Relaxed structures: TlBr

In TlBr, a fraction x of the Br atoms was replaced by Cl. Every composition used one cell of 8 atoms with 4 of these sites, and the atoms and the lattice relaxed.

Tl4Br3Cl (Pm-3m), relaxed in PBEsol (GPAW):
{"group": "Pm-3m", "cell": {"a": 6.503}, "sites": [["Br", "3d", 0, 0, 0.5], ["Cl", "1b", 0.5, 0.5, 0.5], ["Tl", "1a", 0, 0, 0], ["Tl", "3c", 0, 0.5, 0.5]]}

Tl4BrCl3 (Pm-3m), relaxed in PBEsol (GPAW):
{"group": "Pm-3m", "cell": {"a": 6.386}, "sites": [["Br", "1b", 0.5, 0.5, 0.5], ["Cl", "3d", 0, 0, 0.5], ["Tl", "1a", 0, 0, 0], ["Tl", "3c", 0, 0.5, 0.5]]}
